Relaxed structures: Sr2ZrRuO6

Biaxial strain was applied to Sr2ZrRuO6 in the (001) plane. Positive strain is tensile. The atoms and the rest of the lattice relaxed, so that the only stress is the imposed one.

Sr2ZrRuO6 (I4/m), +1.5% biaxial strain in the (001) plane, spin-polarized, relaxed in r2SCAN (VASP):
{"group": "I4/m", "cell": {"a": 5.752, "c": 8.052}, "sites": [["O", "4e", 0, 0, 0.2553], ["O", "8h", 0.2117, 0.2771, 0.5], ["Ru", "2b", 0, 0, 0.5], ["Sr", "4d", 0, 0.5, 0.25], ["Zr", "2a", 0, 0, 0]]}

Sr2ZrRuO6 (I4/m), +1.5% biaxial strain in the (001) plane, spin-polarized, relaxed in PBEsol (Quantum ESPRESSO):
{"group": "I4/m", "cell": {"a": 5.714, "c": 8.009}, "sites": [["O", "4e", 0, 0, 0.2554], ["O", "8h", 0.2085, 0.2794, 0.5], ["Ru", "2b", 0, 0, 0.5], ["Sr", "4d", 0, 0.5, 0.25], ["Zr", "2a", 0, 0, 0]]}

Sr2ZrRuO6 (I4/m), +3% biaxial strain in the (001) plane, spin-polarized, relaxed in r2SCAN (VASP):
{"group": "I4/m", "cell": {"a": 5.837, "c": 7.977}, "sites": [["O", "4e", 0, 0, 0.2564], ["O", "8h", 0.2183, 0.2722, 0.5], ["Ru", "2b", 0, 0, 0.5], ["Sr", "4d", 0, 0.5, 0.25], ["Zr", "2a", 0, 0, 0]]}

Sr2ZrRuO6 (I4/m), +3% biaxial strain in the (001) plane, spin-polarized, relaxed in PBEsol (Quantum ESPRESSO):
{"group": "I4/m", "cell": {"a": 5.798, "c": 7.952}, "sites": [["O", "4e", 0, 0, 0.2553], ["O", "8h", 0.2144, 0.2735, 0.5], ["Ru", "2b", 0, 0, 0.5], ["Sr", "4d", 0, 0.5, 0.25], ["Zr", "2a", 0, 0, 0]]}

Sr2ZrRuO6 (I4/m), +4.5% biaxial strain in the (001) plane, spin-polarized, relaxed in r2SCAN (VASP):
{"group": "I4/m", "cell": {"a": 5.922, "c": 7.921}, "sites": [["O", "4e", 0, 0, 0.2569], ["O", "8h", 0.2228, 0.2691, 0.5], ["Ru", "2b", 0, 0, 0.5], ["Sr", "4d", 0, 0.5, 0.25], ["Zr", "2a", 0, 0, 0]]}

Sr2ZrRuO6 (I4/m), +4.5% biaxial strain in the (001) plane, spin-polarized, relaxed in PBEsol (Quantum ESPRESSO):
{"group": "I4/m", "cell": {"a": 5.883, "c": 7.901}, "sites": [["O", "4e", 0, 0, 0.2554], ["O", "8h", 0.219, 0.269, 0.5], ["Ru", "2b", 0, 0, 0.5], ["Sr", "4d", 0, 0.5, 0.25], ["Zr", "2a", 0, 0, 0]]}

Sr2ZrRuO6 (I4/m), +4.5% biaxial strain in the (001) plane, other dimensions held, spin-polarized, relaxed in r2SCAN (VASP):
{"group": "I4/m", "cell": {"a": 5.922, "c": 8.123}, "sites": [["O", "4e", 0, 0, 0.2569], ["O", "8h", 0.2214, 0.2703, 0.5], ["Ru", "2b", 0, 0, 0.5], ["Sr", "4d", 0, 0.5, 0.25], ["Zr", "2a", 0, 0, 0]]}

Sr2ZrRuO6 (I4/m), +4.5% biaxial strain in the (001) plane, other dimensions held, spin-polarized, relaxed in PBEsol (Quantum ESPRESSO):
{"group": "I4/m", "cell": {"a": 5.883, "c": 8.073}, "sites": [["O", "4e", 0, 0, 0.2553], ["O", "8h", 0.2184, 0.2697, 0.5], ["Ru", "2b", 0, 0, 0.5], ["Sr", "4d", 0, 0.5, 0.25], ["Zr", "2a", 0, 0, 0]]}
